Relaxed structures: Zr2SeS

In Zr2SeS, every Zr atom was replaced by Ti, Sn or Hf. Each began in the structure of Zr2SeS, and the atoms and the lattice relaxed within its symmetry.

Zr2SeS (Imma), relaxed in PBEsol (our DFT code):
{"group": "Imma", "cell": {"a": 5.082, "b": 5.084, "c": 11.45}, "sites": [["S", "4e", 0, 0.25, 0.3502], ["Se", "4e", 0, 0.25, 0.84], ["Zr", "4e", 0, 0.25, 0.0902], ["Zr", "4e", 0, 0.25, 0.5855]]}

Zr2SeS (Imma), relaxed in rVV10 (Quantum ESPRESSO):
{"group": "Imma", "cell": {"a": 5.148, "b": 5.154, "c": 12.036}, "sites": [["S", "4e", 0, 0.25, 0.3961], ["Se", "4e", 0, 0.25, 0.9098], ["Zr", "4e", 0, 0.25, 0.1676], ["Zr", "4e", 0, 0.25, 0.6656]]}

Zr2SeS (Imma), relaxed in BEEF-vdW (VASP):
{"group": "Imma", "cell": {"a": 5.105, "b": 5.116, "c": 12.286}, "sites": [["S", "4e", 0, 0.25, 0.391], ["Se", "4e", 0, 0.25, 0.9078], ["Zr", "4e", 0, 0.25, 0.1702], ["Zr", "4e", 0, 0.25, 0.6702]]}

Zr2SeS (Imma), relaxed in HSE06 (our DFT code):
{"group": "Imma", "cell": {"a": 5.103, "b": 5.108, "c": 11.704}, "sites": [["S", "4e", 0, 0.25, 0.3953], ["Se", "4e", 0, 0.25, 0.9081], ["Zr", "4e", 0, 0.25, 0.166], ["Zr", "4e", 0, 0.25, 0.664]]}

Zr2SeS (Imma), relaxed in AM05 (SIESTA):
{"group": "Imma", "cell": {"a": 5.085, "b": 5.085, "c": 11.579}, "sites": [["S", "4e", 0, 0.25, 0.15], ["Se", "4e", 0, 0.25, 0.6612], ["Zr", "4e", 0, 0.25, 0.4106], ["Zr", "4e", 0, 0.25, 0.9157]]}

Ti2SeS (Imma), relaxed in PBEsol (our DFT code):
{"group": "Imma", "cell": {"a": 4.67, "b": 4.685, "c": 12.161}, "sites": [["S", "4e", 0, 0.25, 0.3828], ["Se", "4e", 0, 0.25, 0.9033], ["Ti", "4e", 0, 0.25, 0.1787], ["Ti", "4e", 0, 0.25, 0.6806]]}

Ti2SeS (Imma), relaxed in BEEF-vdW (VASP) (doubtful: it relaxed to a cell whose proportions differ from the given one's by over 8%):
{"group": "Imma", "cell": {"a": 4.724, "b": 4.739, "c": 13.347}, "sites": [["S", "4e", 0, 0.25, 0.6275], ["Se", "4e", 0, 0.25, 0.1058], ["Ti", "4e", 0, 0.25, 0.3117], ["Ti", "4e", 0, 0.25, 0.8147]]}

Ti2SeS (Imma), relaxed in r2SCAN (our DFT code):
{"group": "Imma", "cell": {"a": 4.714, "b": 4.729, "c": 13.168}, "sites": [["S", "4e", 0, 0.25, 0.873], ["Se", "4e", 0, 0.25, 0.3939], ["Ti", "4e", 0, 0.25, 0.1869], ["Ti", "4e", 0, 0.25, 0.684]]}

Ti2SeS (Imma), relaxed in HSE06 (our DFT code) (doubtful: it relaxed to a cell whose proportions differ from the given one's by over 8%):
{"group": "Imma", "cell": {"a": 4.683, "b": 4.692, "c": 13.852}, "sites": [["S", "4e", 0, 0.25, 0.6328], ["Se", "4e", 0, 0.25, 0.1126], ["Ti", "4e", 0, 0.25, 0.3086], ["Ti", "4e", 0, 0.25, 0.8112]]}

Ti2SeS (Imma), relaxed in AM05 (SIESTA):
{"group": "Imma", "cell": {"a": 4.679, "b": 4.698, "c": 12.446}, "sites": [["S", "4e", 0, 0.25, 0.6194], ["Se", "4e", 0, 0.25, 0.0968], ["Ti", "4e", 0, 0.25, 0.317], ["Ti", "4e", 0, 0.25, 0.8192]]}

Sn2SeS (I41/amd), unstable to distortion according to a learned potential, relaxed in PBEsol (our DFT code):
{"group": "I4_1/amd", "origin": 2, "cell": {"a": 5.854, "c": 11.685}, "sites": [["S", "4b", 0, 0.25, 0.375], ["Se", "4a", 0, 0.25, 0.875], ["Sn", "8e", 0, 0.25, 0.1312]]}

Sn2SeS (started in I41/amd), unstable to distortion according to a learned potential, relaxed in AM05 (SIESTA):
{"group": "Imma", "cell": {"a": 5.914, "b": 5.915, "c": 11.81}, "sites": [["S", "4e", 0, 0.25, 0.8754], ["Se", "4e", 0, 0.25, 0.3754], ["Sn", "4e", 0, 0.25, 0.1181], ["Sn", "4e", 0, 0.25, 0.6315]]}

Hf2SeS (Imma), unstable to distortion according to a learned potential, relaxed in rVV10 (Quantum ESPRESSO):
{"group": "Imma", "cell": {"a": 4.966, "b": 4.979, "c": 12.608}, "sites": [["Hf", "4e", 0, 0.25, 0.1659], ["Hf", "4e", 0, 0.25, 0.6696], ["S", "4e", 0, 0.25, 0.9029], ["Se", "4e", 0, 0.25, 0.4212]]}

Hf2SeS (Imma), unstable to distortion according to a learned potential, relaxed in BEEF-vdW (VASP):
{"group": "Imma", "cell": {"a": 4.928, "b": 4.945, "c": 12.677}, "sites": [["Hf", "4e", 0, 0.25, 0.1683], ["Hf", "4e", 0, 0.25, 0.6717], ["S", "4e", 0, 0.25, 0.8985], ["Se", "4e", 0, 0.25, 0.4198]]}

Hf2SeS (Imma), unstable to distortion according to a learned potential, relaxed in r2SCAN (our DFT code):
{"group": "Imma", "cell": {"a": 4.931, "b": 4.943, "c": 12.383}, "sites": [["Hf", "4e", 0, 0.25, 0.3312], ["Hf", "4e", 0, 0.25, 0.8347], ["S", "4e", 0, 0.25, 0.0978], ["Se", "4e", 0, 0.25, 0.5808]]}

Hf2SeS (Imma), unstable to distortion according to a learned potential, relaxed in HSE06 (our DFT code):
{"group": "Imma", "cell": {"a": 4.928, "b": 4.933, "c": 12.274}, "sites": [["Hf", "4e", 0, 0.25, 0.1657], ["Hf", "4e", 0, 0.25, 0.6614], ["S", "4e", 0, 0.25, 0.4093], ["Se", "4e", 0, 0.25, 0.923]]}

Hf2SeS (Imma), unstable to distortion according to a learned potential, relaxed in AM05 (SIESTA):
{"group": "Imma", "cell": {"a": 4.91, "b": 4.917, "c": 12.04}, "sites": [["Hf", "4e", 0, 0.25, 0.1629], ["Hf", "4e", 0, 0.25, 0.6682], ["S", "4e", 0, 0.25, 0.907], ["Se", "4e", 0, 0.25, 0.4218]]}

Ti2SeS (Imma), held on the lattice of Zr2SeS, relaxed in PBEsol (our DFT code):
{"group": "Imma", "cell": {"a": 5.082, "b": 5.084, "c": 11.45}, "sites": [["S", "4e", 0, 0.25, 0.1278], ["Se", "4e", 0, 0.25, 0.6458], ["Ti", "4e", 0, 0.25, 0.4193], ["Ti", "4e", 0, 0.25, 0.9171]]}

Ti2SeS (Imma), held on the lattice of Zr2SeS, relaxed in BEEF-vdW (VASP):
{"group": "Imma", "cell": {"a": 5.105, "b": 5.116, "c": 12.287}, "sites": [["S", "4e", 0, 0.25, 0.1279], ["Se", "4e", 0, 0.25, 0.6094], ["Ti", "4e", 0, 0.25, 0.3258], ["Ti", "4e", 0, 0.25, 0.8231]]}

Ti2SeS (Imma), held on the lattice of Zr2SeS, relaxed in r2SCAN (our DFT code):
{"group": "Imma", "cell": {"a": 5.129, "b": 5.133, "c": 11.809}, "sites": [["S", "4e", 0, 0.25, 0.3739], ["Se", "4e", 0, 0.25, 0.8923], ["Ti", "4e", 0, 0.25, 0.169], ["Ti", "4e", 0, 0.25, 0.6722]]}

Ti2SeS (Imma), held on the lattice of Zr2SeS, relaxed in HSE06 (our DFT code):
{"group": "Imma", "cell": {"a": 5.103, "b": 5.108, "c": 11.691}, "sites": [["S", "4e", 0, 0.25, 0.6225], ["Se", "4e", 0, 0.25, 0.1036], ["Ti", "4e", 0, 0.25, 0.3257], ["Ti", "4e", 0, 0.25, 0.8297]]}

Ti2SeS (Imma), held on the lattice of Zr2SeS, relaxed in AM05 (SIESTA):
{"group": "Imma", "cell": {"a": 5.085, "b": 5.085, "c": 11.579}, "sites": [["S", "4e", 0, 0.25, 0.3714], ["Se", "4e", 0, 0.25, 0.8523], ["Ti", "4e", 0, 0.25, 0.0789], ["Ti", "4e", 0, 0.25, 0.5806]]}
